Relaxed structures: TiNbAlC

One point defect at a time was put into TiNbAlC: Nb-on-Ti antisite; Al interstitial; H interstitial. The perfect cell has 32 atoms. Its lattice was held, and the atoms relaxed.

TiNbAlC (P-3m1), relaxed in LDA (GPAW):
{"group": "P-3m1", "cell": {"a": 3.043, "c": 13.646}, "sites": [["Al", "2d", "1/3", "2/3", 0.2455], ["C", "1a", 0, 0, 0], ["C", "1b", 0, 0, 0.5], ["Nb", "2d", "1/3", "2/3", 0.5899], ["Ti", "2d", "1/3", "2/3", 0.9176]]}

A neutral Nb-on-Ti antisite in TiNbAlC (P-3m1), 32-atom cell, relaxed in LDA (GPAW):
{"group": "P3m1", "cell": {"a": 6.086, "c": 13.646}, "sites": [["Al", "1a", 0, 0, 0.2459], ["Al", "1b", "1/3", "2/3", 0.7539], ["Al", "3d", 0.3379, 0.1689, 0.7536], ["Al", "3d", 0.5002, 0.0004, 0.2461], ["C", "1c", "2/3", "1/3", 0.0004], ["C", "1c", "2/3", "1/3", 0.4998], ["C", "3d", 0.1665, 0.3331, 0.4999], ["C", "3d", 0.1676, 0.3352, 0.0011], ["Nb", "1a", 0, 0, 0.5904], ["Nb", "1a", 0, 0, 0.9151], ["Nb", "1b", "1/3", "2/3", 0.4099], ["Nb", "3d", 0.0001, 0.5, 0.5898], ["Nb", "3d", 0.3332, 0.1666, 0.4098], ["Ti", "1b", "1/3", "2/3", 0.0829], ["Ti", "3d", 0.3342, 0.1671, 0.0832], ["Ti", "3d", 0.5001, 0.0002, 0.9171]]}

A neutral Al interstitial in TiNbAlC (P-3m1), 32-atom cell, relaxed in LDA (GPAW):
{"group": "P3", "cell": {"a": 6.086, "c": 13.646}, "sites": [["Al", "1a", 0, 0, 0.2465], ["Al", "1b", "1/3", "2/3", 0.248], ["Al", "1c", "2/3", "1/3", 0.7565], ["Al", "3d", 0.1654, 0.8328, 0.7565], ["Al", "3d", 0.4316, 0.33, 0.2471], ["C", "1a", 0, 0, 0.0028], ["C", "1a", 0, 0, 0.503], ["C", "3d", 0.0016, 0.5031, 0.0004], ["C", "3d", 0.0032, 0.5044, 0.5037], ["Nb", "1b", "1/3", "2/3", 0.5931], ["Nb", "1c", "2/3", "1/3", 0.419], ["Nb", "3d", 0.1617, 0.333, 0.4099], ["Nb", "3d", 0.3324, 0.1656, 0.5929], ["Ti", "1b", "1/3", "2/3", 0.9197], ["Ti", "1c", "2/3", "1/3", 0.0785], ["Ti", "3d", 0.1602, 0.3342, 0.0873], ["Ti", "3d", 0.3303, 0.1647, 0.919]]}

A neutral H interstitial in TiNbAlC (P-3m1), 32-atom cell, relaxed in LDA (GPAW):
{"group": "P3m1", "cell": {"a": 6.086, "c": 13.646}, "sites": [["Al", "1a", 0, 0, 0.2456], ["Al", "1b", "1/3", "2/3", 0.7547], ["Al", "3d", 0.0135, 0.5068, 0.2436], ["Al", "3d", 0.3334, 0.1667, 0.7543], ["C", "1c", "2/3", "1/3", 0.0003], ["C", "1c", "2/3", "1/3", 0.5036], ["C", "3d", 0.1664, 0.3327, 0.9994], ["C", "3d", 0.1666, 0.3332, 0.5003], ["H", "1c", "2/3", "1/3", 0.3296], ["Nb", "1a", 0, 0, 0.5901], ["Nb", "1b", "1/3", "2/3", 0.4106], ["Nb", "3d", 0.001, 0.5005, 0.591], ["Nb", "3d", 0.3354, 0.1677, 0.4094], ["Ti", "1a", 0, 0, 0.9175], ["Ti", "1b", "1/3", "2/3", 0.0807], ["Ti", "3d", 0.3332, 0.1666, 0.0828], ["Ti", "3d", 0.5004, 0.0008, 0.9174]]}
